Relaxed structures: TaRuNiCu

In TaRuNiCu, one Ta atom in 8 was replaced by Sc or Ti. All runs used one cell of 32 atoms, in which the atoms and the lattice relaxed.

Sc substituting for Ta in TaRuNiCu (Pmmm), 1 in 8, relaxed in r2SCAN:
{"group": "Fmmm", "cell": {"a": 7.906, "b": 14.113, "c": 15.148}, "sites": [["Cu", "16j", 0.25, 0.25, 0.1254], ["Cu", "16n", 0.2493, 0, 0.3742], ["Ni", "16k", 0.25, 0.1249, 0.25], ["Ni", "16o", 0.2465, 0.1276, 0.5], ["Ru", "16m", 0, 0.1249, 0.3747], ["Ru", "16m", 0, 0.1266, 0.1266], ["Sc", "4a", 0, 0, 0], ["Ta", "4b", 0, 0, 0.5], ["Ta", "8c", 0, 0.25, 0.25], ["Ta", "8h", 0, 0.2493, 0], ["Ta", "8i", 0, 0, 0.2487]]}

Sc substituting for Ta in TaRuNiCu (Pmmm), 1 in 8, relaxed in PBEsol:
{"group": "Fmmm", "cell": {"a": 7.848, "b": 14.114, "c": 15.071}, "sites": [["Cu", "16j", 0.25, 0.25, 0.1254], ["Cu", "16n", 0.2493, 0, 0.3743], ["Ni", "16k", 0.25, 0.1249, 0.25], ["Ni", "16o", 0.2468, 0.1274, 0.5], ["Ru", "16m", 0, 0.1249, 0.3747], ["Ru", "16m", 0, 0.1264, 0.1263], ["Sc", "4a", 0, 0, 0], ["Ta", "4b", 0, 0, 0.5], ["Ta", "8c", 0, 0.25, 0.25], ["Ta", "8h", 0, 0.2492, 0], ["Ta", "8i", 0, 0, 0.2488]]}

Ti substituting for Ta in TaRuNiCu (Pmmm), 1 in 8, relaxed in r2SCAN:
{"group": "Fmmm", "cell": {"a": 7.938, "b": 13.999, "c": 15.093}, "sites": [["Cu", "16j", 0.25, 0.25, 0.125], ["Cu", "16n", 0.2496, 0, 0.1246], ["Ni", "16k", 0.25, 0.1249, 0.25], ["Ni", "16o", 0.2499, 0.1251, 0.5], ["Ru", "16m", 0, 0.1241, 0.124], ["Ru", "16m", 0, 0.1248, 0.3748], ["Ta", "4b", 0, 0, 0.5], ["Ta", "8c", 0, 0.25, 0.25], ["Ta", "8h", 0, 0.25, 0.5], ["Ta", "8i", 0, 0, 0.2493], ["Ti", "4a", 0, 0, 0]]}

Ti substituting for Ta in TaRuNiCu (Pmmm), 1 in 8, relaxed in PBEsol:
{"group": "Fmmm", "cell": {"a": 7.877, "b": 14.011, "c": 15.014}, "sites": [["Cu", "16j", 0.25, 0.25, 0.125], ["Cu", "16n", 0.2496, 0, 0.1245], ["Ni", "16k", 0.25, 0.1249, 0.25], ["Ni", "16o", 0.2499, 0.125, 0], ["Ru", "16m", 0, 0.1241, 0.1239], ["Ru", "16m", 0, 0.1248, 0.3749], ["Ta", "4b", 0, 0, 0.5], ["Ta", "8c", 0, 0.25, 0.25], ["Ta", "8h", 0, 0.25, 0.5], ["Ta", "8i", 0, 0, 0.2493], ["Ti", "4a", 0, 0, 0]]}
